Relaxed structures: TiMoReS6

One point defect at a time was put into a sheet of TiMoReS6: Mo-on-S antisite (next to 1 Re and 2 Ti); S vacancy (next to 2 Mo and 1 Ti); Mo-on-S antisite (next to 2 Mo and 1 Ti). The perfect cell has 27 atoms. Its lattice was held, and the atoms relaxed.

A sheet of TiMoReS6, relaxed in r2SCAN:
27
Lattice="1.8016 -9.438 0 7.3443 6.2928 0 0 0 16.0971" pbc="T T F"
S 2.382 -7.697 6.525
S 4.846 -5.596 6.526
S 1.781 -4.551 6.525
S 7.358 -3.486 6.516
S 4.246 -2.45 6.526
S 1.181 -1.405 6.525
S 6.758 -0.34 6.516
S 3.645 0.696 6.526
S 6.157 2.806 6.516
Mo 4.206 -7.349 8.044
Re 1.21 -6.29 8.044
Mo 3.606 -4.203 8.044
Re 0.61 -3.144 8.044
Ti 6.152 -2.086 8.044
Mo 3.005 -1.057 8.044
Re 0.009 0.002 8.044
Ti 5.552 1.06 8.044
Ti 4.951 4.206 8.044
S 2.382 -7.697 9.564
S 4.846 -5.596 9.563
S 1.781 -4.551 9.564
S 7.358 -3.486 9.573
S 4.246 -2.45 9.563
S 1.181 -1.405 9.564
S 6.758 -0.34 9.573
S 3.645 0.696 9.563
S 6.157 2.806 9.573

A sheet of TiMoReS6, relaxed in PBEsol:
27
Lattice="1.7773 -9.3107 0 7.2371 6.2064 0 0 0 16.0971" pbc="T T F"
S 2.35 -7.593 6.515
S 4.781 -5.521 6.52
S 1.757 -4.489 6.515
S 7.248 -3.442 6.507
S 4.189 -2.417 6.52
S 1.165 -1.386 6.515
S 6.655 -0.338 6.507
S 3.596 0.686 6.52
S 6.063 2.766 6.507
Mo 4.151 -7.249 8.044
Re 1.19 -6.206 8.044
Mo 3.558 -4.146 8.044
Re 0.598 -3.103 8.044
Ti 6.063 -2.059 8.044
Mo 2.966 -1.042 8.044
Re 0.005 0.001 8.044
Ti 5.471 1.044 8.044
Ti 4.878 4.148 8.044
S 2.35 -7.593 9.573
S 4.781 -5.521 9.568
S 1.757 -4.489 9.573
S 7.248 -3.442 9.581
S 4.189 -2.417 9.568
S 1.165 -1.386 9.573
S 6.655 -0.338 9.581
S 3.596 0.686 9.568
S 6.063 2.766 9.581

A sheet of TiMoReS6, relaxed in r2SCAN+SOC:
27
Lattice="1.802 -9.4404 0 7.3441 6.2941 0 0 0 16.0971" pbc="T T F"
S 2.382 -7.699 6.524
S 4.846 -5.598 6.525
S 1.781 -4.552 6.524
S 7.359 -3.488 6.516
S 4.246 -2.451 6.525
S 1.181 -1.405 6.524
S 6.758 -0.341 6.516
S 3.645 0.696 6.525
S 6.157 2.806 6.516
Mo 4.207 -7.351 8.044
Re 1.211 -6.292 8.044
Mo 3.606 -4.204 8.044
Re 0.611 -3.145 8.044
Ti 6.152 -2.087 8.044
Mo 3.005 -1.057 8.044
Re 0.01 0.002 8.044
Ti 5.551 1.06 8.044
Ti 4.95 4.206 8.044
S 2.382 -7.699 9.564
S 4.846 -5.598 9.563
S 1.781 -4.552 9.564
S 7.359 -3.488 9.573
S 4.246 -2.451 9.563
S 1.181 -1.405 9.564
S 6.758 -0.341 9.573
S 3.645 0.696 9.563
S 6.157 2.806 9.573

A neutral Mo-on-S antisite (next to 1 Re and 2 Ti) in a sheet of TiMoReS6, 27-atom cell, relaxed in r2SCAN:
27
Lattice="1.8016 -9.438 0 7.3443 6.2928 0 0 0 16.0971" pbc="T T F"
S 6.237 2.821 6.338
S 4.801 -5.584 6.489
S 7.444 -3.4 6.464
S 6.87 -0.389 6.464
S 3.607 0.668 6.489
S 2.431 -7.687 6.559
S 1.833 -4.512 6.565
S 4.301 -2.44 6.6
S 1.243 -1.422 6.565
Ti 5.539 1.079 7.816
Ti 4.947 4.183 7.816
Re 7.907 3.14 8.035
Re 1.253 -6.251 8.059
Mo 3.648 -4.183 8.114
Ti 6.185 -2.08 8.083
Mo 3.052 -1.059 8.114
Re 0.064 -0.019 8.059
Mo 2.448 2.098 8.063
S 7.397 -3.637 9.539
S 6.739 -0.186 9.539
S 2.405 -7.692 9.579
S 4.968 -5.637 9.646
S 1.739 -4.513 9.597
S 4.299 -2.44 9.635
S 1.156 -1.456 9.597
S 3.743 0.778 9.646
Mo 5.295 2.641 9.729

A neutral Mo-on-S antisite (next to 1 Re and 2 Ti) in a sheet of TiMoReS6, 27-atom cell, relaxed in PBEsol:
27
Lattice="1.7773 -9.3107 0 7.2371 6.2064 0 0 0 16.0971" pbc="T T F"
S 6.147 2.782 6.319
S 4.723 -5.51 6.475
S 7.331 -3.347 6.462
S 6.768 -0.395 6.462
S 3.546 0.655 6.475
S 2.39 -7.585 6.551
S 1.811 -4.446 6.559
S 4.25 -2.405 6.603
S 1.231 -1.407 6.559
Ti 5.455 1.063 7.813
Ti 4.87 4.125 7.813
Re 7.781 3.094 8.04
Re 1.231 -6.163 8.062
Mo 3.604 -4.127 8.116
Ti 6.102 -2.052 8.101
Mo 3.015 -1.043 8.116
Re 0.059 -0.024 8.062
Mo 2.414 2.069 8.058
S 2.373 -7.589 9.586
S 4.897 -5.557 9.641
S 1.72 -4.448 9.607
S 7.291 -3.617 9.552
S 4.243 -2.407 9.648
S 1.146 -1.439 9.607
S 6.631 -0.159 9.552
S 3.691 0.763 9.641
Mo 5.23 2.607 9.717

A neutral Mo-on-S antisite (next to 1 Re and 2 Ti) in a sheet of TiMoReS6, 27-atom cell, relaxed in r2SCAN+SOC:
27
Lattice="1.802 -9.4404 0 7.3441 6.2941 0 0 0 16.0971" pbc="T T F"
S 6.237 2.821 6.338
S 4.802 -5.586 6.49
S 7.445 -3.401 6.464
S 6.87 -0.389 6.464
S 3.608 0.669 6.49
S 2.433 -7.689 6.558
S 1.834 -4.513 6.564
S 4.3 -2.441 6.599
S 1.244 -1.423 6.564
Ti 5.541 1.078 7.817
Ti 4.948 4.185 7.817
Re 7.907 3.14 8.035
Re 1.254 -6.253 8.059
Mo 3.649 -4.185 8.114
Ti 6.183 -2.081 8.081
Mo 3.052 -1.059 8.114
Re 0.064 -0.018 8.059
Mo 2.449 2.098 8.064
S 7.397 -3.635 9.538
S 6.739 -0.189 9.538
S 2.405 -7.695 9.579
S 4.968 -5.638 9.647
S 1.74 -4.514 9.597
S 4.299 -2.441 9.635
S 1.156 -1.456 9.597
S 3.743 0.777 9.647
Mo 5.292 2.641 9.731

A neutral S vacancy (next to 2 Mo and 1 Ti) in a sheet of TiMoReS6, 27-atom cell, relaxed in r2SCAN:
26
Lattice="1.8016 -9.438 0 7.3443 6.2928 0 0 0 16.0971" pbc="T T F"
S 6.833 -0.376 6.444
S 6.214 2.866 6.444
S 2.395 -7.687 6.503
S 4.816 -5.589 6.508
S 7.347 -3.488 6.508
S 4.22 -2.468 6.508
S 1.196 -1.41 6.503
S 1.778 -4.552 6.572
S 3.746 0.715 6.845
Ti 5.781 1.103 7.921
Mo 4.139 -7.337 8.036
Ti 6.086 -2.075 8.012
Mo 2.947 -1.092 8.036
Re 0.023 0.004 8.031
Ti 4.893 4.171 8.012
Re 1.213 -6.341 8.058
Mo 3.602 -4.203 8.066
Re 0.594 -3.096 8.058
S 7.321 -3.493 9.524
S 2.391 -7.736 9.601
S 4.829 -5.646 9.575
S 1.756 -4.556 9.564
S 4.211 -2.41 9.575
S 1.175 -1.365 9.601
S 6.728 -0.345 9.554
S 6.127 2.799 9.554

A neutral S vacancy (next to 2 Mo and 1 Ti) in a sheet of TiMoReS6, 27-atom cell, relaxed in PBEsol:
26
Lattice="1.7773 -9.3107 0 7.2371 6.2064 0 0 0 16.0971" pbc="T T F"
S 2.354 -7.576 6.504
S 4.758 -5.52 6.51
S 7.242 -3.443 6.506
S 4.167 -2.426 6.51
S 1.175 -1.4 6.504
S 6.703 -0.343 6.479
S 6.105 2.788 6.479
S 1.761 -4.489 6.565
S 3.657 0.698 6.655
Mo 4.118 -7.262 8.018
Ti 6.022 -2.046 8.02
Mo 2.93 -1.042 8.018
Re 0.02 0.004 8.035
Ti 5.572 1.064 7.972
Ti 4.845 4.12 8.02
Re 1.195 -6.232 8.069
Mo 3.561 -4.145 8.064
Re 0.593 -3.076 8.069
S 7.224 -3.446 9.542
S 2.382 -7.631 9.598
S 4.765 -5.582 9.569
S 1.751 -4.491 9.589
S 4.151 -2.366 9.569
S 1.181 -1.339 9.598
S 6.626 -0.34 9.574
S 6.035 2.756 9.574

A neutral S vacancy (next to 2 Mo and 1 Ti) in a sheet of TiMoReS6, 27-atom cell, relaxed in r2SCAN+SOC:
26
Lattice="1.802 -9.4404 0 7.3441 6.2941 0 0 0 16.0971" pbc="T T F"
S 6.833 -0.378 6.443
S 6.214 2.868 6.443
S 2.395 -7.689 6.502
S 4.816 -5.59 6.508
S 7.348 -3.49 6.508
S 4.22 -2.469 6.508
S 1.196 -1.41 6.502
S 1.777 -4.553 6.571
S 3.747 0.715 6.849
Ti 5.785 1.104 7.92
Mo 4.139 -7.338 8.036
Ti 6.085 -2.076 8.012
Mo 2.947 -1.094 8.036
Re 0.024 0.005 8.032
Ti 4.892 4.172 8.012
Re 1.214 -6.343 8.057
Mo 3.602 -4.205 8.066
Re 0.594 -3.096 8.057
S 7.322 -3.495 9.524
S 2.391 -7.738 9.601
S 4.829 -5.647 9.575
S 1.755 -4.557 9.564
S 4.211 -2.412 9.575
S 1.175 -1.366 9.601
S 6.728 -0.346 9.554
S 6.127 2.8 9.554

A neutral Mo-on-S antisite (next to 2 Mo and 1 Ti) in a sheet of TiMoReS6, 27-atom cell, relaxed in r2SCAN:
27
Lattice="1.8016 -9.438 0 7.3443 6.2928 0 0 0 16.0971" pbc="T T F"
S 6.938 -0.582 6.317
S 6.108 3.049 6.319
S 1.086 -1.356 6.437
S 2.468 -7.743 6.548
S 4.173 -2.459 6.541
S 4.719 -5.58 6.602
S 1.711 -4.556 6.609
S 7.282 -3.47 6.565
S 3.776 0.745 6.995
Ti 6.095 1.112 7.564
Re 1.236 -6.426 8.046
Ti 6.616 -5.237 8.048
Mo 2.842 -1.145 8.027
Re 7.83 3.267 8.007
Mo 3.548 -4.15 8.128
Re 9.127 -3.149 8.072
Ti 6.038 -2.072 8.07
Mo 4.13 -7.297 8.189
Mo 4.424 0.394 9.273
S 1.641 -4.533 9.53
S 5.952 2.679 9.471
S 7.258 -3.494 9.573
S 1.083 -1.402 9.617
S 6.739 -0.353 9.562
S 2.358 -7.765 9.684
S 4.76 -5.563 9.671
S 4.162 -2.172 9.757

A neutral Mo-on-S antisite (next to 2 Mo and 1 Ti) in a sheet of TiMoReS6, 27-atom cell, relaxed in PBEsol:
27
Lattice="1.7773 -9.3107 0 7.2371 6.2064 0 0 0 16.0971" pbc="T T F"
S 6.848 -0.592 6.31
S 6.012 3.025 6.315
S 1.06 -1.337 6.425
S 2.44 -7.64 6.528
S 4.113 -2.436 6.524
S 4.648 -5.503 6.596
S 1.689 -4.489 6.616
S 7.166 -3.425 6.561
S 3.732 0.73 6.997
Ti 6.012 1.096 7.556
Re 1.225 -6.347 8.048
Mo 2.798 -1.142 8.015
Re 7.705 3.23 8.017
Ti 6.513 -5.175 8.054
Mo 3.51 -4.087 8.136
Re 8.992 -3.103 8.071
Ti 5.941 -2.04 8.072
Mo 4.072 -7.201 8.187
Mo 4.369 0.4 9.275
S 1.617 -4.47 9.534
S 5.858 2.623 9.478
S 7.146 -3.445 9.579
S 1.072 -1.375 9.632
S 6.649 -0.345 9.564
S 2.328 -7.665 9.7
S 4.706 -5.489 9.681
S 4.098 -2.145 9.754

A neutral Mo-on-S antisite (next to 2 Mo and 1 Ti) in a sheet of TiMoReS6, 27-atom cell, relaxed in r2SCAN+SOC:
27
Lattice="1.802 -9.4404 0 7.3441 6.2941 0 0 0 16.0971" pbc="T T F"
S 6.938 -0.583 6.317
S 6.108 3.05 6.319
S 1.087 -1.356 6.438
S 2.469 -7.745 6.549
S 4.174 -2.46 6.541
S 4.719 -5.582 6.601
S 1.712 -4.557 6.608
S 7.283 -3.471 6.565
S 3.775 0.746 6.995
Ti 6.095 1.112 7.563
Re 1.237 -6.427 8.046
Ti 6.616 -5.238 8.047
Mo 2.843 -1.146 8.028
Re 7.83 3.267 8.007
Mo 3.548 -4.151 8.127
Re 9.127 -3.15 8.073
Ti 6.037 -2.072 8.071
Mo 4.129 -7.298 8.19
Mo 4.424 0.392 9.273
S 1.641 -4.534 9.531
S 5.95 2.678 9.47
S 7.258 -3.495 9.573
S 1.083 -1.403 9.617
S 6.739 -0.353 9.564
S 2.357 -7.767 9.685
S 4.761 -5.564 9.671
S 4.162 -2.173 9.758
